Relaxed structures: Ag3Al4

Films of Ag3Al4 with (100) faces were cut to different thicknesses. Each has the bulk's composition, and bare surfaces. Indices refer to the conventional cell of the ordered crystal (C2/m). On the cubic axes of the simpler crystal in which Al and Ag aren't told apart, (100) is of the type {211}. The in-plane lattice was held at the bulk's, and all atoms relaxed.

The (100) surface of Ag3Al4 (C2/m), 5.7 Å film, relaxed in PBEsol (VASP):
7
Lattice="2.9655 0 0 0 6.6818 0 0 0 18.0337" pbc="T T F"
Ag 1.483 0.777 6.65
Al 0 5.392 7.411
Al 1.483 3.207 8.105
Ag 0 1.052 9.017
Al 1.483 5.579 9.929
Al 0 3.393 10.623
Ag 1.483 1.327 11.383

The (100) surface of Ag3Al4 (C2/m), 11.4 Å film, relaxed in PBEsol (VASP):
14
Lattice="2.9655 0 0 0 6.6818 0 0 0 23.758" pbc="T T F"
Ag 1.483 0.788 6.735
Al 0 5.36 7.341
Al 1.483 3.184 8.157
Ag 0 0.979 9.117
Al 1.483 5.463 9.838
Al 0 3.206 10.621
Ag 1.483 1.093 11.584
Ag 0 5.403 12.174
Al 1.483 3.29 13.137
Al 0 1.033 13.92
Ag 1.483 5.518 14.641
Al 0 3.312 15.602
Al 1.483 1.136 16.417
Ag 0 5.709 17.023

The (100) surface of Ag3Al4 (C2/m), 17.2 Å film, relaxed in PBEsol (VASP):
21
Lattice="2.9655 0 0 0 6.6818 0 0 0 29.4824" pbc="T T F"
Ag 1.483 0.864 6.729
Al 0 5.44 7.346
Al 1.483 3.249 8.18
Ag 0 1.029 9.113
Al 1.483 5.505 9.877
Al 0 3.239 10.647
Ag 1.483 1.103 11.588
Ag 0 5.423 12.237
Al 1.483 3.289 13.127
Al 0 0.989 13.931
Ag 1.483 5.445 14.741
Al 0 3.218 15.552
Al 1.483 0.918 16.355
Ag 0 5.466 17.245
Ag 1.483 3.104 17.894
Al 0 0.968 18.836
Al 1.483 5.384 19.606
Ag 0 3.179 20.369
Al 1.483 0.959 21.303
Al 0 5.449 22.136
Ag 1.483 3.343 22.753
